SrCaCd4Sb4 (C2/m)

SrCaCd4Sb4 was derived from CaCd2Sb2 (P-3m1) by replacing 50% of the Ca by Sr in an ordered pattern.

r2SCAN: meta-GGA DFT (our DFT code), gave the structure
PBEsol: plane-wave DFT (VASP), relaxed for itself
MACE-MPA-0: machine-learned potential, relaxed for itself
PBE: plane-wave DFT (our DFT code), relaxed for itself

Computing times, on virtual CPUs of a shared Intel Xeon (Granite Rapids) server
Method | k-points | One run
r2SCAN (our DFT code) | 7×7×7 | 2.7 min on 2 CPUs
r2SCAN (VASP) | 7×7×7 | not given
PBEsol (VASP) | 7×7×7 | not given
PBE (our DFT code) | 7×7×7 | 2.4 min on 2 CPUs
r2SCAN+rVV10 (our DFT code) | 7×7×7 | 1.8 min on 4 CPUs
MACE-MPA-0 | n/a | under 1 s on 1 CPU
One run is the wall time to compute the 10-atom cell from scratch, at fixed geometry with those k-points, plus any analysis of its bands, orbitals and charges, which differs between methods.

The density of states is a broadened average over interpolated bands, and can be 20% or more from the value at the Fermi level itself.

Band gap (eV): r2SCAN gives 0.42, PBE gives 0.00
Formation energy (eV/atom): r2SCAN gives −0.618, PBEsol gives −0.474, MACE-MPA-0 gives −0.492, PBE gives −0.489
Volume per atom (Å³): r2SCAN gives 29.90, PBEsol gives 28.82, MACE-MPA-0 gives 30.57, PBE gives 30.47
Bulk modulus (GPa): MACE-MPA-0 gives 39
Density of states within 0.4 eV of E_F (states/eV per atom): PBE gives 0.05

In r2SCAN the gap is indirect; the valence edge is mainly Sb p; the conduction edge is mainly Cd s and Sb s.

At 0 K, MACE-MPA-0 finds no imaginary vibration in a supercell of 40 atoms. Its r2SCAN energy of mixing from CaCd2Sb2 and SrCd2Sb2 in the P-3m1 structure is +4 meV/atom.

{"space_group": "C2/m (No. 12)", "abc_angstrom": [17.535, 4.72, 8.163], "angles": [90, 117.74, 90], "sites": [["Sr", "2a", 0, 0, 0], ["Ca", "2d", 0, 0.5, 0.5], ["Cd", "4i", 0.1858, 0, 0.5178], ["Cd", "4i", 0.6835, 0, 0.0179], ["Sb", "4i", 0.6223, 0, 0.2938], ["Sb", "4i", 0.123, 0, 0.7853]]}